Relaxed structures: SnSe

In a sheet of SnSe, one Sn atom in 18 was replaced by Ga, Ag or Sb. All runs used one cell of 36 atoms, in which the atoms and the in-plane lattice relaxed.

A sheet of SnSe, relaxed in PBEsol:
36
Lattice="12.6972 0 0 0 12.6972 0 0 0 16.0107" pbc="T T F"
Se 3.174 1.916 6.654
Se 7.407 1.916 6.654
Se 11.639 1.916 6.654
Sn 1.058 4.032 6.666
Sn 5.29 4.032 6.666
Sn 9.523 4.032 6.666
Se 3.174 6.149 6.654
Se 7.407 6.149 6.654
Se 11.639 6.149 6.654
Sn 1.058 8.265 6.666
Sn 5.29 8.265 6.666
Sn 9.523 8.265 6.666
Se 3.174 10.381 6.654
Se 7.407 10.381 6.654
Se 11.639 10.381 6.654
Sn 1.058 12.497 6.666
Sn 5.29 12.497 6.666
Sn 9.523 12.497 6.666
Sn 3.174 1.916 9.345
Sn 7.407 1.916 9.345
Sn 11.639 1.916 9.345
Sn 3.174 6.149 9.345
Sn 7.407 6.149 9.345
Sn 11.639 6.149 9.345
Sn 3.174 10.381 9.345
Sn 7.407 10.381 9.345
Sn 11.639 10.381 9.345
Se 1.058 4.032 9.357
Se 5.29 4.032 9.357
Se 9.523 4.032 9.357
Se 1.058 8.265 9.357
Se 5.29 8.265 9.357
Se 9.523 8.265 9.357
Se 1.058 12.497 9.357
Se 5.29 12.497 9.357
Se 9.523 12.497 9.357

A sheet of SnSe, relaxed in r2SCAN:
36
Lattice="12.8569 0 0 0 12.8569 0 0 0 16.0107" pbc="T T F"
Sn 1.071 4.083 6.595
Sn 5.357 4.083 6.595
Sn 9.643 4.083 6.595
Sn 1.071 8.369 6.595
Sn 5.357 8.369 6.595
Sn 9.643 8.369 6.595
Sn 1.071 12.654 6.595
Sn 5.357 12.654 6.595
Sn 9.643 12.654 6.595
Se 3.214 1.94 6.738
Se 7.5 1.94 6.738
Se 11.785 1.94 6.738
Se 3.214 6.226 6.738
Se 7.5 6.226 6.738
Se 11.785 6.226 6.738
Se 3.214 10.512 6.738
Se 7.5 10.512 6.738
Se 11.785 10.512 6.738
Se 1.071 4.083 9.273
Se 5.357 4.083 9.273
Se 9.643 4.083 9.273
Se 1.071 8.369 9.273
Se 5.357 8.369 9.273
Se 9.643 8.369 9.273
Se 1.071 12.654 9.273
Se 5.357 12.654 9.273
Se 9.643 12.654 9.273
Sn 3.214 1.94 9.416
Sn 7.5 1.94 9.416
Sn 11.785 1.94 9.416
Sn 3.214 6.226 9.416
Sn 7.5 6.226 9.416
Sn 11.785 6.226 9.416
Sn 3.214 10.512 9.416
Sn 7.5 10.512 9.416
Sn 11.785 10.512 9.416

Ga substituting for Sn in a sheet of SnSe, 1 in 18, spin-polarized, relaxed in PBEsol:
36
Lattice="12.6262 0 0 0 12.6262 0 0 0 16.0107" pbc="T T F"
Se 3.157 1.906 6.448
Se 7.353 1.906 6.662
Se 11.586 1.906 6.662
Sn 1.071 3.991 6.653
Sn 5.242 3.991 6.653
Sn 9.47 4.012 6.685
Se 3.157 6.102 6.662
Se 7.372 6.121 6.686
Se 11.567 6.121 6.686
Sn 1.05 8.219 6.685
Sn 5.263 8.219 6.685
Se 3.157 10.335 6.662
Se 7.372 10.316 6.686
Se 11.567 10.316 6.686
Sn 1.071 12.446 6.653
Sn 5.242 12.446 6.653
Sn 9.47 12.425 6.685
Sn 9.47 8.219 6.753
Ga 3.157 1.906 9.002
Se 1.172 3.89 9.348
Se 5.141 3.89 9.348
Se 1.172 12.547 9.348
Se 5.141 12.547 9.348
Sn 7.324 1.906 9.359
Sn 11.615 1.906 9.359
Se 9.47 4.023 9.371
Sn 3.157 6.073 9.359
Sn 7.324 6.073 9.37
Sn 11.615 6.073 9.37
Se 1.039 8.219 9.371
Se 5.274 8.219 9.371
Sn 3.157 10.364 9.359
Sn 7.324 10.364 9.37
Sn 11.615 10.364 9.37
Se 9.47 12.414 9.371
Se 9.47 8.219 9.452

Ga substituting for Sn in a sheet of SnSe, 1 in 18, spin-polarized, relaxed in r2SCAN:
36
Lattice="12.7889 0 0 0 12.7889 0 0 0 16.0107" pbc="T T F"
Se 3.197 1.93 6.471
Sn 1.071 4.056 6.571
Sn 5.323 4.056 6.571
Sn 9.592 4.059 6.618
Sn 1.068 8.325 6.618
Sn 5.326 8.325 6.618
Sn 1.071 12.593 6.571
Sn 5.323 12.593 6.571
Sn 9.592 12.59 6.618
Sn 9.592 8.325 6.678
Se 7.455 1.93 6.757
Se 11.728 1.93 6.757
Se 3.197 6.188 6.757
Se 7.462 6.195 6.786
Se 11.721 6.195 6.786
Se 3.197 10.461 6.757
Se 7.462 10.454 6.786
Se 11.721 10.454 6.786
Ga 3.197 1.93 8.96
Se 1.194 3.933 9.254
Se 5.2 3.933 9.254
Se 9.592 4.067 9.294
Se 1.06 8.325 9.294
Se 5.335 8.325 9.294
Se 9.592 12.582 9.294
Se 1.194 12.716 9.254
Se 5.2 12.716 9.254
Sn 7.407 1.93 9.442
Sn 11.776 1.93 9.442
Sn 3.197 6.14 9.442
Se 9.592 8.325 9.376
Sn 3.197 10.509 9.442
Sn 7.436 6.169 9.456
Sn 11.747 6.169 9.456
Sn 7.436 10.48 9.456
Sn 11.747 10.48 9.456

Ag substituting for Sn in a sheet of SnSe, 1 in 18, relaxed in PBEsol:
36
Lattice="12.5701 0 0 0 12.57 0 0 0 16.0107" pbc="T T F"
Se 3.143 1.897 6.127
Se 7.31 1.897 6.643
Se 11.545 1.897 6.643
Se 3.143 6.065 6.643
Se 3.143 10.3 6.643
Sn 1.101 3.939 6.679
Sn 5.184 3.939 6.679
Sn 9.428 3.989 6.707
Se 7.337 6.092 6.67
Se 11.518 6.092 6.67
Sn 1.051 8.182 6.707
Sn 5.234 8.182 6.707
Se 7.337 10.272 6.67
Se 11.518 10.272 6.67
Sn 1.101 12.425 6.679
Sn 5.184 12.425 6.679
Sn 9.428 12.375 6.707
Sn 9.428 8.182 6.867
Ag 3.143 1.897 8.8
Sn 7.277 1.897 9.366
Sn 11.578 1.897 9.366
Se 1.158 3.881 9.359
Se 5.127 3.881 9.359
Se 9.428 3.992 9.393
Sn 3.143 6.031 9.366
Sn 7.284 6.038 9.4
Sn 11.572 6.038 9.4
Se 1.048 8.182 9.393
Se 5.238 8.182 9.393
Sn 3.143 10.333 9.366
Sn 7.284 10.326 9.4
Sn 11.572 10.326 9.4
Se 9.428 12.373 9.393
Se 1.158 12.483 9.359
Se 5.127 12.483 9.359
Se 9.428 8.182 9.527

Ag substituting for Sn in a sheet of SnSe, 1 in 18, relaxed in r2SCAN:
36
Lattice="12.7361 0 0 0 12.7361 0 0 0 16.0107" pbc="T T F"
Se 3.184 1.922 6.175
Sn 1.115 3.991 6.632
Sn 5.253 3.991 6.632
Sn 9.552 4.042 6.613
Sn 1.064 8.29 6.613
Sn 5.304 8.29 6.613
Sn 9.552 12.538 6.613
Sn 1.115 12.589 6.632
Sn 5.253 12.589 6.632
Se 7.399 1.922 6.731
Se 11.705 1.922 6.731
Se 3.184 6.137 6.731
Se 7.444 6.182 6.727
Se 11.66 6.182 6.727
Se 3.184 10.443 6.731
Se 7.444 10.398 6.727
Se 11.66 10.398 6.727
Sn 9.552 8.29 6.862
Ag 3.184 1.922 8.94
Se 1.153 3.954 9.303
Se 5.215 3.954 9.303
Se 9.552 4.053 9.287
Se 1.053 8.29 9.287
Se 5.315 8.29 9.287
Se 9.552 12.527 9.287
Se 1.153 12.627 9.303
Se 5.215 12.627 9.303
Sn 7.371 1.922 9.437
Sn 11.733 1.922 9.437
Sn 3.184 6.109 9.437
Sn 7.381 6.119 9.448
Sn 11.723 6.119 9.448
Sn 3.184 10.472 9.437
Sn 7.381 10.461 9.448
Sn 11.723 10.461 9.448
Se 9.552 8.29 9.503

Sb substituting for Sn in a sheet of SnSe, 1 in 18, spin-polarized, relaxed in PBEsol:
36
Lattice="12.7081 0 0 0 12.7087 0 0 0 16.0107" pbc="T T F"
Sn 9.531 4.031 6.637
Se 7.419 6.16 6.643
Se 11.643 6.16 6.643
Sn 1.064 8.272 6.637
Sn 5.29 8.272 6.637
Se 7.419 10.385 6.643
Se 11.643 10.385 6.643
Sn 9.531 12.513 6.637
Se 3.177 1.918 6.725
Se 7.41 1.918 6.651
Se 11.652 1.918 6.651
Sn 1.02 4.074 6.678
Sn 5.334 4.074 6.678
Se 3.177 6.153 6.651
Sn 9.531 8.272 6.739
Se 3.177 10.392 6.651
Sn 1.02 12.47 6.678
Sn 5.334 12.47 6.678
Sb 3.177 1.918 9.3
Sn 7.425 1.918 9.341
Sn 11.637 1.918 9.341
Se 9.531 4.041 9.329
Sn 3.177 6.165 9.341
Sn 7.412 6.154 9.347
Sn 11.65 6.154 9.347
Se 1.053 8.272 9.329
Se 5.301 8.272 9.329
Sn 3.177 10.38 9.341
Sn 7.412 10.391 9.347
Sn 11.65 10.391 9.347
Se 9.531 12.504 9.329
Se 1.071 4.025 9.373
Se 5.283 4.025 9.373
Se 9.531 8.272 9.438
Se 1.071 12.519 9.373
Se 5.283 12.519 9.373

Sb substituting for Sn in a sheet of SnSe, 1 in 18, spin-polarized, relaxed in r2SCAN (doubtful: the cells may differ in a second way, such as a distortion that only some of them made, so their differences needn't come from the stated change):
36
Lattice="12.9029 0 0 0 13.1134 0 0 0 16.0107" pbc="T T F"
Sn 1.212 8.536 6.536
Sn 5.24 8.536 6.536
Sn 0.98 4.132 6.617
Sn 5.471 4.132 6.617
Sn 9.677 4.27 6.577
Sn 9.677 8.536 6.616
Sn 9.677 12.801 6.577
Sn 0.98 12.94 6.617
Sn 5.471 12.94 6.617
Se 7.625 6.236 6.732
Se 11.729 6.236 6.732
Se 3.226 6.532 6.747
Se 3.226 10.539 6.747
Se 7.625 10.835 6.732
Se 11.729 10.835 6.732
Se 3.226 1.979 6.782
Se 7.328 1.979 6.804
Se 12.026 1.979 6.804
Se 0.872 8.536 9.202
Se 5.579 8.536 9.202
Sb 3.226 1.979 9.319
Se 9.677 3.995 9.256
Se 1.181 4.305 9.284
Se 5.27 4.305 9.284
Se 9.677 8.536 9.266
Se 1.181 12.766 9.284
Se 5.27 12.766 9.284
Se 9.677 13.077 9.256
Sn 3.226 6.279 9.432
Sn 7.461 6.425 9.409
Sn 11.893 6.425 9.409
Sn 7.461 10.646 9.409
Sn 11.893 10.646 9.409
Sn 3.226 10.793 9.432
Sn 7.661 1.979 9.467
Sn 11.693 1.979 9.467
